Relaxed structures: SrIr2B2

In SrIr2B2, every Sr atom was replaced by Ca, Y or Ba. Each began in the structure of SrIr2B2, and the atoms and the lattice relaxed within its symmetry.

SrIr2B2 (Fddd), relaxed in LDA (VASP):
{"group": "Fddd", "origin": 2, "cell": {"a": 6.006, "b": 9.315, "c": 10.651}, "sites": [["B", "16f", 0.125, 0.3001, 0.125], ["Ir", "16g", 0.125, 0.125, 0.2554], ["Sr", "8b", 0.125, 0.125, 0.625]]}

SrIr2B2 (Fddd), relaxed in rMS-RPBEl (VASP):
{"group": "Fddd", "origin": 2, "cell": {"a": 6.072, "b": 9.418, "c": 10.777}, "sites": [["B", "16f", 0.125, 0.2999, 0.125], ["Ir", "16g", 0.125, 0.125, 0.2549], ["Sr", "8b", 0.125, 0.125, 0.625]]}

SrIr2B2 (Fddd), relaxed in r2SCAN+SOC (our DFT code):
{"group": "Fddd", "origin": 2, "cell": {"a": 6.068, "b": 9.407, "c": 10.695}, "sites": [["B", "16f", 0.125, 0.2993, 0.125], ["Ir", "16g", 0.125, 0.125, 0.2558], ["Sr", "8b", 0.125, 0.125, 0.625]]}

SrIr2B2 (Fddd), relaxed in HSE12s (our DFT code):
{"group": "Fddd", "origin": 2, "cell": {"a": 6.004, "b": 9.382, "c": 10.688}, "sites": [["B", "16f", 0.125, 0.2982, 0.125], ["Ir", "16g", 0.125, 0.125, 0.2556], ["Sr", "8b", 0.125, 0.125, 0.625]]}

CaIr2B2 (Fddd), relaxed in HSE06 (our DFT code):
{"group": "Fddd", "origin": 2, "cell": {"a": 5.887, "b": 9.248, "c": 10.682}, "sites": [["B", "16f", 0.125, 0.3018, 0.125], ["Ca", "8b", 0.125, 0.125, 0.625], ["Ir", "16g", 0.125, 0.125, 0.2546]]}

CaIr2B2 (Fddd), relaxed in HSE12s (our DFT code):
{"group": "Fddd", "origin": 2, "cell": {"a": 5.867, "b": 9.244, "c": 10.66}, "sites": [["B", "16f", 0.125, 0.3015, 0.125], ["Ca", "8b", 0.125, 0.125, 0.625], ["Ir", "16g", 0.125, 0.125, 0.2547]]}

YIr2B2 (Fddd), relaxed in r2SCAN+SOC (our DFT code):
{"group": "Fddd", "origin": 2, "cell": {"a": 5.778, "b": 9.275, "c": 10.847}, "sites": [["B", "16f", 0.125, 0.3057, 0.125], ["Ir", "16g", 0.125, 0.125, 0.2521], ["Y", "8b", 0.125, 0.125, 0.625]]}

YIr2B2 (Fddd), relaxed in HSE06 (our DFT code):
{"group": "Fddd", "origin": 2, "cell": {"a": 5.757, "b": 9.278, "c": 10.803}, "sites": [["B", "16f", 0.125, 0.3049, 0.125], ["Ir", "16g", 0.125, 0.125, 0.2523], ["Y", "8b", 0.125, 0.125, 0.625]]}

YIr2B2 (Fddd), relaxed in HSE12s (our DFT code):
{"group": "Fddd", "origin": 2, "cell": {"a": 5.754, "b": 9.269, "c": 10.756}, "sites": [["B", "16f", 0.125, 0.3049, 0.125], ["Ir", "16g", 0.125, 0.125, 0.2525], ["Y", "8b", 0.125, 0.125, 0.625]]}

BaIr2B2 (Fddd), relaxed in PBEsol (our DFT code):
{"group": "Fddd", "origin": 2, "cell": {"a": 6.183, "b": 9.473, "c": 10.76}, "sites": [["B", "16f", 0.125, 0.2955, 0.125], ["Ba", "8b", 0.125, 0.125, 0.625], ["Ir", "16g", 0.125, 0.125, 0.2566]]}

BaIr2B2 (Fddd), relaxed in LDA (VASP):
{"group": "Fddd", "origin": 2, "cell": {"a": 6.153, "b": 9.438, "c": 10.734}, "sites": [["B", "16f", 0.125, 0.2957, 0.125], ["Ba", "8b", 0.125, 0.125, 0.625], ["Ir", "16g", 0.125, 0.125, 0.2567]]}

BaIr2B2 (Fddd), relaxed in rMS-RPBEl (VASP):
{"group": "Fddd", "origin": 2, "cell": {"a": 6.221, "b": 9.525, "c": 10.855}, "sites": [["B", "16f", 0.125, 0.2959, 0.125], ["Ba", "8b", 0.125, 0.125, 0.625], ["Ir", "16g", 0.125, 0.125, 0.2561]]}

BaIr2B2 (Fddd), relaxed in r2SCAN+SOC (our DFT code):
{"group": "Fddd", "origin": 2, "cell": {"a": 6.223, "b": 9.553, "c": 10.817}, "sites": [["B", "16f", 0.125, 0.2943, 0.125], ["Ba", "8b", 0.125, 0.125, 0.625], ["Ir", "16g", 0.125, 0.125, 0.2567]]}

BaIr2B2 (Fddd), relaxed in HSE06 (our DFT code):
{"group": "Fddd", "origin": 2, "cell": {"a": 6.167, "b": 9.518, "c": 10.834}, "sites": [["B", "16f", 0.125, 0.2937, 0.125], ["Ba", "8b", 0.125, 0.125, 0.625], ["Ir", "16g", 0.125, 0.125, 0.2564]]}

BaIr2B2 (Fddd), relaxed in HSE12s (our DFT code):
{"group": "Fddd", "origin": 2, "cell": {"a": 6.153, "b": 9.51, "c": 10.813}, "sites": [["B", "16f", 0.125, 0.2934, 0.125], ["Ba", "8b", 0.125, 0.125, 0.625], ["Ir", "16g", 0.125, 0.125, 0.2564]]}

CaIr2B2 (Fddd), held on the lattice of SrIr2B2, relaxed in r2SCAN (our DFT code):
{"group": "Fddd", "origin": 2, "cell": {"a": 6.064, "b": 9.418, "c": 10.709}, "sites": [["B", "16f", 0.125, 0.3012, 0.125], ["Ca", "8b", 0.125, 0.125, 0.625], ["Ir", "16g", 0.125, 0.125, 0.256]]}

CaIr2B2 (Fddd), held on the lattice of SrIr2B2, relaxed in PBEsol (our DFT code):
{"group": "Fddd", "origin": 2, "cell": {"a": 6.036, "b": 9.35, "c": 10.671}, "sites": [["B", "16f", 0.125, 0.302, 0.125], ["Ca", "8b", 0.125, 0.125, 0.625], ["Ir", "16g", 0.125, 0.125, 0.2554]]}

CaIr2B2 (Fddd), held on the lattice of SrIr2B2, relaxed in r2SCAN+SOC (our DFT code):
{"group": "Fddd", "origin": 2, "cell": {"a": 6.068, "b": 9.407, "c": 10.695}, "sites": [["B", "16f", 0.125, 0.3017, 0.125], ["Ca", "8b", 0.125, 0.125, 0.625], ["Ir", "16g", 0.125, 0.125, 0.2558]]}

CaIr2B2 (Fddd), held on the lattice of SrIr2B2, relaxed in HSE06 (our DFT code):
{"group": "Fddd", "origin": 2, "cell": {"a": 6.022, "b": 9.391, "c": 10.71}, "sites": [["B", "16f", 0.125, 0.3006, 0.125], ["Ca", "8b", 0.125, 0.125, 0.625], ["Ir", "16g", 0.125, 0.125, 0.2554]]}

CaIr2B2 (Fddd), held on the lattice of SrIr2B2, relaxed in HSE12s (our DFT code):
{"group": "Fddd", "origin": 2, "cell": {"a": 6.004, "b": 9.382, "c": 10.686}, "sites": [["B", "16f", 0.125, 0.3004, 0.125], ["Ca", "8b", 0.125, 0.125, 0.625], ["Ir", "16g", 0.125, 0.125, 0.2555]]}
